Crystal record: W2TiVO8 (Cmm2)

The starting structure is that of VO2 (P4_2/mnm), with 1/2 of the V replaced by W and 1/4 of the V replaced by Ti in one ordered arrangement.

We optimised the atoms and lattice with plane-wave r2SCAN in VASP, keeping the symmetry. We then ran LDA (Quantum ESPRESSO) on the result. For comparison we relaxed it with PBEsol (VASP) and the machine-learned potential PET-OMAD-S.

Computing times, on virtual CPUs of a shared Intel Xeon server
Method | k-points | One run
r2SCAN (VASP) | 7×7×6 | not given
r2SCAN (GPAW) | 7×7×6 | 7.1 min on 8 CPUs
PBEsol (VASP) | 7×7×6 | not given
LDA (Quantum ESPRESSO) | 7×7×6 | not given
LAK (VASP) | 7×7×6 | not given
PET-OMAD-S | n/a | under 1 s on 1 CPU
One run is the wall time to compute the 12-atom cell from scratch, at fixed geometry with those k-points, plus any analysis of its bands, orbitals and charges, which differs between methods.

The density of states is a broadened average over interpolated bands, and can be 20% or more from the value at the Fermi level itself.

Property | Method and value
Formation energy (eV/atom) | r2SCAN gives −2.513, PBEsol gives −2.391
Volume per atom (Å³) | r2SCAN gives 10.67, PBEsol gives 10.57, PET-OMAD-S gives 10.53
Bulk modulus (GPa) | PET-OMAD-S gives 253
Density of states within 0.4 eV of E_F (states/eV per atom) | r2SCAN gives 0.35, PBEsol gives 0.41, LDA gives 0.41

It has no band gap in r2SCAN, and the states at the Fermi level are mainly W d and V d.

At 0 K, PET-OMAD-S finds no imaginary vibration in a supercell of 48 atoms.

The crystal is orthorhombic (Cmm2). Its primitive cell in extended XYZ format, in Å:
12
Lattice="3.3656 -3.3198 0 3.3656 3.3198 0 0 0 5.7274" pbc="T T T"
O 3.366 -1.378 0.025
O 3.366 1.378 0.025
O 5.339 0 1.417
O 1.392 0 1.417
O 3.366 -1.47 2.799
O 3.366 1.47 2.799
O 5.278 0 4.327
O 1.453 0 4.327
Ti 3.366 0 4.141
V 0 0 3.074
W 0 0 5.633
W 3.366 0 1.514